Relaxed structures: Ge3N4

One point defect at a time was put into Ge3N4: N vacancy (site 1 of 4); Ge vacancy (site 2 of 2); Cu interstitial. The perfect cell has 28 atoms. Its lattice was held, and the atoms relaxed.

A neutral N vacancy (site 1 of 4) in Ge3N4 (P31c), 28-atom cell, relaxed in PBEsol (VASP):
27
Lattice="0 0 5.9466 8.2242 0 0 -4.1121 7.1224 0" pbc="T T T"
N -0.006 4.723 0.849
Ge -1.704 4.068 1.151
Ge 0.271 6.527 1.16
Ge 1.385 3.571 1.251
N 6.812 2.261 1.402
N 2.747 4.859 1.43
N -1.471 7.117 1.418
Ge -0.279 1.859 2.834
N -2.357 4.685 2.765
N 1.113 6.801 2.778
N 0.021 0.029 2.91
Ge 2.734 5.941 2.929
Ge -2.371 6.515 2.917
N 4.134 2.372 3.807
Ge 4.369 0.582 4.128
Ge 2.421 3.041 4.116
Ge 5.545 3.496 4.124
N -1.289 2.281 4.336
N 2.629 0.018 4.387
N 2.832 4.851 4.388
N 5.245 0.279 5.726
N 5.344 4.394 5.734
Ge 6.843 1.202 5.85
N 1.773 2.444 5.795
Ge 1.734 0.604 5.893
Ge 3.751 5.313 5.907
N -4.11 7.122 5.907

A neutral Cu interstitial in Ge3N4 (P31c), 28-atom cell, relaxed in PBEsol (VASP):
{"group": "P3", "cell": {"a": 8.224, "c": 5.947}, "sites": [["Cu", "1a", 0, 0, 0.2605], ["Ge", "3d", 0.0963, 0.2501, 0.8107], ["Ge", "3d", 0.179, 0.4173, 0.3063], ["Ge", "3d", 0.4131, 0.2484, 0.5092], ["Ge", "3d", 0.5001, 0.4193, 0.0082], ["N", "1a", 0, 0, 0.9179], ["N", "1b", "1/3", "2/3", 0.3834], ["N", "1c", "2/3", "1/3", 0.009], ["N", "1c", "2/3", "1/3", 0.5101], ["N", "3d", 0.0094, 0.2608, 0.5237], ["N", "3d", 0.0598, 0.3843, 0.0314], ["N", "3d", 0.3467, 0.3299, 0.7629], ["N", "3d", 0.3521, 0.3392, 0.262]]}
